Crystal record: W4Ir3RhNi16 (P-43m)

W4Ir3RhNi16 was derived from WRhNi4 (F-43m) by replacing 75% of the Rh by Ir in an ordered pattern.

Method
Structure relaxed by r2SCAN in the program VASP. Relaxed separately: PBEsol (VASP) and the machine-learned potential MACE-MPA-0.

Computing times, on virtual CPUs of a shared Intel Xeon server
Method | k-points | One run
r2SCAN (VASP) | 5×5×5 | 3.2 min on 16 CPUs
PBEsol (VASP) | 5×5×5 | 2.1 min on 6 CPUs
MACE-MPA-0 | n/a | under 1 s on 1 CPU
One run is the wall time to compute the 24-atom cell from scratch, at fixed geometry with those k-points, plus any analysis of its bands, orbitals and charges, which differs between methods.

The properties listed below are for a state with no moment on Ni. The density of states is a broadened average over interpolated bands, and can be 20% or more from the value at the Fermi level itself. The k-mesh alone can make changes of about 3% in the density of states, so its trend here is hardly resolved.

Structure
data_W4Ir3RhNi16
_symmetry_space_group_name_H-M 'P-43m'
_symmetry_Int_Tables_number 215
_cell_length_a 6.538
_cell_length_b 6.538
_cell_length_c 6.538
_cell_angle_alpha 90
_cell_angle_beta 90
_cell_angle_gamma 90
loop_
_atom_site_label
_atom_site_fract_x
_atom_site_fract_y
_atom_site_fract_z
Ni1 0.1252 0.3752 0.3752
Ni2 0.1251 0.1251 0.1251
Ir1 0 0 0.5
Rh1 0.5 0.5 0.5
W1 0.249 0.249 0.751

Stability
At 0 K, MACE-MPA-0 finds no imaginary vibration at the zone centre.

Properties
Property | Method and value
Formation energy (eV/atom) | r2SCAN gives −0.067, PBEsol gives −0.115, MACE-MPA-0 gives −0.092
Volume per atom (Å³) | r2SCAN gives 11.64, PBEsol gives 11.53, MACE-MPA-0 gives 12.02
Bulk modulus (GPa) | MACE-MPA-0 gives 314
Density of states within 0.4 eV of E_F (states/eV per atom) | r2SCAN gives 1.00, PBEsol gives 1.04

It has no band gap in r2SCAN, and the states at the Fermi level are mainly Ni d.